Relaxed structures: MnFePtNi

One point defect at a time was put into MnFePtNi: Ni-on-Mn antisite; Pt vacancy. The perfect cell has 32 atoms. Its lattice was held, and the atoms relaxed.

A neutral Ni-on-Mn antisite in MnFePtNi (Imm2), 32-atom cell, spin-polarized, relaxed in PBEsol:
{"group": "Fmm2", "cell": {"a": 7.326, "b": 14.459, "c": 14.588}, "sites": [["Fe", "8b", 0.25, 0.25, 0.1242], ["Fe", "8c", 0, 0.1239, 0.876], ["Fe", "8c", 0, 0.1251, 0.3749], ["Fe", "8d", 0.247, 0, 0.1229], ["Mn", "4a", 0, 0, 0.501], ["Mn", "8c", 0, 0.2482, 0.5011], ["Mn", "16e", 0.2499, 0.1254, 0.7512], ["Ni", "4a", 0, 0, 0.2502], ["Ni", "4a", 0, 0, 0.7506], ["Ni", "4a", 0, 0, 0.9995], ["Ni", "8c", 0, 0.2498, 0.2501], ["Ni", "16e", 0.2499, 0.1254, 0.5005], ["Pt", "8b", 0.25, 0.25, 0.3743], ["Pt", "8c", 0, 0.1245, 0.6245], ["Pt", "8c", 0, 0.1255, 0.1238], ["Pt", "8d", 0.2488, 0, 0.3742]]}

A neutral Pt vacancy in MnFePtNi (Imm2), 32-atom cell, spin-polarized, relaxed in PBEsol:
{"group": "Fmm2", "cell": {"a": 7.326, "b": 14.459, "c": 14.588}, "sites": [["Fe", "4a", 0, 0, 0.2452], ["Fe", "4a", 0, 0, 0.7489], ["Fe", "8c", 0, 0.2496, 0.7482], ["Fe", "16e", 0.2439, 0.1208, 0.9999], ["Mn", "8b", 0.25, 0.25, 0.1252], ["Mn", "8c", 0, 0.1188, 0.8814], ["Mn", "8c", 0, 0.1251, 0.3767], ["Mn", "8d", 0.2436, 0, 0.123], ["Ni", "8b", 0.25, 0.25, 0.3757], ["Ni", "8c", 0, 0.1221, 0.1232], ["Ni", "8c", 0, 0.1239, 0.6251], ["Ni", "8d", 0.2483, 0, 0.8773], ["Pt", "4a", 0, 0, 0.499], ["Pt", "8c", 0, 0.249, 0.9996], ["Pt", "16e", 0.2499, 0.1245, 0.2494]]}
